Relaxed structures: TiPt2Se6

In TiPt2Se6, one Se atom in 24 (site 1 of 3) was replaced by P or As. All runs used one cell of 36 atoms, in which the atoms and the lattice relaxed.

P substituting for Se (site 1 of 3) in TiPt2Se6 (P-3m1), 1 in 24, relaxed in PBE+D3(BJ) (VASP):
{"group": "P3m1", "cell": {"a": 7.36, "c": 15.565}, "sites": [["P", "1a", 0, 0, 0.081], ["Pt", "1c", "2/3", "1/3", 0.1558], ["Pt", "1c", "2/3", "1/3", 0.8455], ["Pt", "3d", 0.1643, 0.3287, 0.1539], ["Pt", "3d", 0.1665, 0.3329, 0.8434], ["Se", "1a", 0, 0, 0.4054], ["Se", "1a", 0, 0, 0.7576], ["Se", "1b", "1/3", "2/3", 0.2436], ["Se", "1b", "1/3", "2/3", 0.595], ["Se", "1b", "1/3", "2/3", 0.9273], ["Se", "3d", 0.0015, 0.5008, 0.4051], ["Se", "3d", 0.3287, 0.1644, 0.9295], ["Se", "3d", 0.331, 0.1655, 0.2402], ["Se", "3d", 0.3342, 0.1671, 0.5945], ["Se", "3d", 0.5, 0, 0.0714], ["Se", "3d", 0.5008, 0.0017, 0.7585], ["Ti", "1c", "2/3", "1/3", 0.4985], ["Ti", "3d", 0.1664, 0.3329, 0.5003]]}

As substituting for Se (site 1 of 3) in TiPt2Se6 (P-3m1), 1 in 24, relaxed in PBE+D3(BJ) (VASP):
{"group": "P3m1", "cell": {"a": 7.375, "c": 15.588}, "sites": [["As", "1a", 0, 0, 0.0731], ["Pt", "1c", "2/3", "1/3", 0.1566], ["Pt", "1c", "2/3", "1/3", 0.8442], ["Pt", "3d", 0.1665, 0.3331, 0.8425], ["Pt", "3d", 0.1668, 0.3337, 0.1559], ["Se", "1a", 0, 0, 0.406], ["Se", "1a", 0, 0, 0.7569], ["Se", "1b", "1/3", "2/3", 0.248], ["Se", "1b", "1/3", "2/3", 0.595], ["Se", "1b", "1/3", "2/3", 0.9265], ["Se", "3d", 0.0009, 0.5005, 0.073], ["Se", "3d", 0.0018, 0.5009, 0.4058], ["Se", "3d", 0.3294, 0.1647, 0.9279], ["Se", "3d", 0.3305, 0.1652, 0.2404], ["Se", "3d", 0.3343, 0.1672, 0.5944], ["Se", "3d", 0.5006, 0.0012, 0.7578], ["Ti", "1c", "2/3", "1/3", 0.4988], ["Ti", "3d", 0.1664, 0.3328, 0.5006]]}
